Computed properties of RhCo2 (Fd-3m)

The starting structure is a calculated one from the Open Quantum Materials Database.

How was it computed?
Structure relaxed by PBEsol in the program VASP. Also run on that structure: the hybrid HSE06 (VASP). Relaxed separately: the machine-learned potential MACE-MPA-0 and r2SCAN (GPAW).

Computing times, on virtual CPUs of a shared Intel Xeon server
Method | k-points | One run
PBEsol (VASP) | 9×9×9 | not given
r2SCAN (GPAW) | 9×9×9 | 3.2 min on 8 CPUs
HSE06 (VASP) | 8×8×8 | not given
RPA@PBEsol (VASP) | n/a | not given
MACE-MPA-0 | n/a | under 1 s on 1 CPU
PBEsol+DMFT (w2dynamics) | 16×16×16 | not given
One run is the wall time to compute the 6-atom cell from scratch, at fixed geometry with those k-points, plus any analysis of its bands, orbitals and charges, which differs between methods. HSE06 (VASP) takes its exact exchange from every second k-point along each axis. The RPA's time for a cell covers about twenty starts of its program, on the primitive cell and several k-meshes, which count as one run. DMFT's k-points and times are for primitive cells, which can have fewer atoms, and one run covers its bands and all the iterations of its loop.

HSE06 tends to make a metal's bands too wide and its moments too large, so a GGA is often nearer to measurement. The density of states is a broadened average over interpolated bands, and can be 20% or more from the value at the Fermi level itself. Bulk RhCo2 was computed with parallel spins. At its relaxed geometry under PBEsol, one antiparallel start ends about 155 meV per magnetic atom higher, and no other order was tried.

Where are the atoms?
{"space_group": "Fd-3m (No. 227, origin choice 1)", "abc_angstrom": [6.55, 6.55, 6.55], "angles": [90, 90, 90], "sites": [["Co", "16c", 0.125, 0.125, 0.125], ["Rh", "8b", 0, 0, 0.5]]}

What does the calculation predict?
Property | PBEsol | HSE06 | MACE-MPA-0 | r2SCAN
Formation energy (eV/atom) | 0.079 | n/a | 0.064 | n/a
Spin moment per atom (μB) | 1.52 | 1.63 | n/a | 1.62
Volume per atom (Å³) | 11.71 | n/a | 12.23 | 12.15
Bulk modulus (GPa) | 248 | n/a | 231 | 227
Density of states at E_F (states/eV per atom) | 1.21 | 0.30 | n/a | 0.70
Shear modulus (GPa) | 98 | n/a | 93 | 98
Debye temperature from elasticity (K) | 451 | n/a | 441 | 452
Highest phonon at Γ (cm⁻¹) | 415 | n/a | 311 | n/a

It has no band gap in PBEsol, and the states at the Fermi level are mainly Co d and Rh d. It has none in HSE06 either. Dynamical mean-field theory (PBEsol+DMFT in w2dynamics; U = 7.3 eV and J = 0.88 eV on Co d; U = 4.5 eV and J = 0.67 eV on Rh d) describes the paramagnet at 600 K. Such results depend on U and J. The paramagnet is a metal whose quasiparticles are damped, so its mass enhancement is rough. It has a mass enhancement of 2.1 and unscreened d moments of up to 0.9 μB.

What is known of its stability?
At 0 K, PBEsol finds no imaginary vibration at the zone centre. In PBEsol it is unstable against its elements. The RPA's numerical error is about 5 meV per atom in a crystal with a clear gap and 15 in one without (40 in a magnetic metal), or at times three times that, so it doesn't resolve smaller differences. Its formation energies count from magnetic elements whose own energies can be 0.1 to 0.2 eV per atom off. In RPA@PBEsol (VASP), at the PBEsol geometry and so with some strain energy, this crystal's formation energy from the elements is 0.011 eV/atom.